Relaxed structures: Ni2AgCuIn8

In Ni2AgCuIn8, one Ni atom in 4 (site 2 of 2) was replaced by Fe, Co or Au. All runs used one cell of 24 atoms, in which the atoms and the lattice relaxed.

Ni2AgCuIn8 (P422), relaxed in r2SCAN+rVV10:
{"group": "P422", "cell": {"a": 6.594, "c": 5.32}, "sites": [["Ag", "1a", 0, 0, 0], ["Cu", "1b", 0, 0, 0.5], ["In", "8p", 0.1752, 0.3497, 0.2536], ["Ni", "1c", 0.5, 0.5, 0], ["Ni", "1d", 0.5, 0.5, 0.5]]}

Fe substituting for Ni (site 2 of 2) in Ni2AgCuIn8 (P422), 1 in 4, spin-polarized, relaxed in r2SCAN:
{"group": "I422", "cell": {"a": 9.456, "c": 10.611}, "sites": [["Ag", "4c", 0, 0.5, 0], ["Cu", "4d", 0, 0.5, 0.25], ["Fe", "2a", 0, 0, 0], ["In", "16k", 0.0844, 0.2352, 0.6286], ["In", "16k", 0.0924, 0.243, 0.1267], ["Ni", "2b", 0, 0, 0.5], ["Ni", "4e", 0, 0, 0.2397]]}

Fe substituting for Ni (site 2 of 2) in Ni2AgCuIn8 (P422), 1 in 4, spin-polarized, relaxed in PBEsol:
{"group": "I422", "cell": {"a": 9.345, "c": 10.585}, "sites": [["Ag", "4c", 0, 0.5, 0], ["Cu", "4d", 0, 0.5, 0.25], ["Fe", "2a", 0, 0, 0], ["In", "16k", 0.0855, 0.237, 0.628], ["In", "16k", 0.09, 0.2411, 0.1256], ["Ni", "2b", 0, 0, 0.5], ["Ni", "4e", 0, 0, 0.2437]]}

Fe substituting for Ni (site 2 of 2) in Ni2AgCuIn8 (P422), 1 in 4, spin-polarized, relaxed in r2SCAN+rVV10:
{"group": "I422", "cell": {"a": 9.401, "c": 10.552}, "sites": [["Ag", "4c", 0, 0.5, 0], ["Cu", "4d", 0, 0.5, 0.25], ["Fe", "2a", 0, 0, 0], ["In", "16k", 0.0842, 0.2358, 0.6287], ["In", "16k", 0.0933, 0.2436, 0.127], ["Ni", "2b", 0, 0, 0.5], ["Ni", "4e", 0, 0, 0.2396]]}

Co substituting for Ni (site 2 of 2) in Ni2AgCuIn8 (P422), 1 in 4, relaxed in r2SCAN:
{"group": "I422", "cell": {"a": 9.378, "c": 10.7}, "sites": [["Ag", "4c", 0, 0.5, 0], ["Co", "2a", 0, 0, 0], ["Cu", "4d", 0, 0.5, 0.25], ["In", "16k", 0.0858, 0.235, 0.1255], ["In", "16k", 0.0875, 0.2375, 0.6269], ["Ni", "2b", 0, 0, 0.5], ["Ni", "4e", 0, 0, 0.2525]]}

Co substituting for Ni (site 2 of 2) in Ni2AgCuIn8 (P422), 1 in 4, relaxed in PBEsol:
{"group": "I422", "cell": {"a": 9.304, "c": 10.624}, "sites": [["Ag", "4c", 0, 0.5, 0], ["Co", "2a", 0, 0, 0], ["Cu", "4d", 0, 0.5, 0.25], ["In", "16k", 0.0863, 0.2363, 0.1256], ["In", "16k", 0.0877, 0.2384, 0.6268], ["Ni", "2b", 0, 0, 0.5], ["Ni", "4e", 0, 0, 0.2522]]}

Co substituting for Ni (site 2 of 2) in Ni2AgCuIn8 (P422), 1 in 4, relaxed in r2SCAN+rVV10:
{"group": "I422", "cell": {"a": 9.327, "c": 10.625}, "sites": [["Ag", "4c", 0, 0.5, 0], ["Co", "2a", 0, 0, 0], ["Cu", "4d", 0, 0.5, 0.25], ["In", "16k", 0.0862, 0.2356, 0.1255], ["In", "16k", 0.0878, 0.2379, 0.6269], ["Ni", "2b", 0, 0, 0.5], ["Ni", "4e", 0, 0, 0.2523]]}

Au substituting for Ni (site 2 of 2) in Ni2AgCuIn8 (P422), 1 in 4, relaxed in r2SCAN:
{"group": "I422", "cell": {"a": 9.433, "c": 10.842}, "sites": [["Ag", "4c", 0, 0.5, 0], ["Au", "2a", 0, 0, 0], ["Cu", "4d", 0, 0.5, 0.25], ["In", "16k", 0.0886, 0.2467, 0.1354], ["In", "16k", 0.0891, 0.2361, 0.6243], ["Ni", "2b", 0, 0, 0.5], ["Ni", "4e", 0, 0, 0.2527]]}

Au substituting for Ni (site 2 of 2) in Ni2AgCuIn8 (P422), 1 in 4, relaxed in PBEsol:
{"group": "I422", "cell": {"a": 9.366, "c": 10.747}, "sites": [["Ag", "4c", 0, 0.5, 0], ["Au", "2a", 0, 0, 0], ["Cu", "4d", 0, 0.5, 0.25], ["In", "16k", 0.0889, 0.2372, 0.6247], ["In", "16k", 0.0891, 0.2472, 0.1341], ["Ni", "2b", 0, 0, 0.5], ["Ni", "4e", 0, 0, 0.2526]]}

Au substituting for Ni (site 2 of 2) in Ni2AgCuIn8 (P422), 1 in 4, relaxed in r2SCAN+rVV10:
{"group": "I422", "cell": {"a": 9.394, "c": 10.731}, "sites": [["Ag", "4c", 0, 0.5, 0], ["Au", "2a", 0, 0, 0], ["Cu", "4d", 0, 0.5, 0.25], ["In", "16k", 0.0894, 0.2469, 0.1348], ["In", "16k", 0.0896, 0.2366, 0.6246], ["Ni", "2b", 0, 0, 0.5], ["Ni", "4e", 0, 0, 0.2527]]}
